Relaxed structures: Hf2CoNi3Si4

In Hf2CoNi3Si4, a fraction x of the Hf atoms was replaced by Zr. Every composition used one cell of 10 atoms with 2 of these sites, and the atoms and the lattice relaxed.

Hf2CoNi3Si4 (C222), spin-polarized, relaxed in r2SCAN (VASP):
{"group": "C222", "cell": {"a": 5.265, "b": 9.584, "c": 5.27}, "sites": [["Co", "2b", 0, 0.5, 0], ["Hf", "4k", 0.25, 0.25, 0.7529], ["Ni", "2a", 0, 0, 0], ["Ni", "2c", 0, 0.5, 0.5], ["Ni", "2d", 0, 0, 0.5], ["Si", "8l", 0.2492, 0.37, 0.25]]}

HfZrCoNi3Si4 (P2), spin-polarized, relaxed in r2SCAN (VASP):
{"group": "P2", "cell": {"a": 5.286, "b": 5.291, "c": 5.479, "beta": 118.82}, "sites": [["Co", "1c", 0.5, 0.0008, 0], ["Hf", "1d", 0.5, 0.247, 0.5], ["Ni", "1a", 0, 0.0008, 0], ["Ni", "1a", 0, 0.4992, 0], ["Ni", "1c", 0.5, 0.4995, 0], ["Si", "2e", 0.1212, 0.2501, 0.7409], ["Si", "2e", 0.3797, 0.75, 0.2585], ["Zr", "1b", 0, 0.7526, 0.5]]}

Zr2CoNi3Si4 (C222), spin-polarized, relaxed in PBEsol (VASP):
{"group": "C222", "cell": {"a": 5.259, "b": 9.665, "c": 5.257}, "sites": [["Co", "2b", 0, 0.5, 0], ["Ni", "2a", 0, 0, 0], ["Ni", "2c", 0, 0.5, 0.5], ["Ni", "2d", 0, 0, 0.5], ["Si", "8l", 0.2486, 0.37, 0.249], ["Zr", "4k", 0.25, 0.25, 0.7513]]}
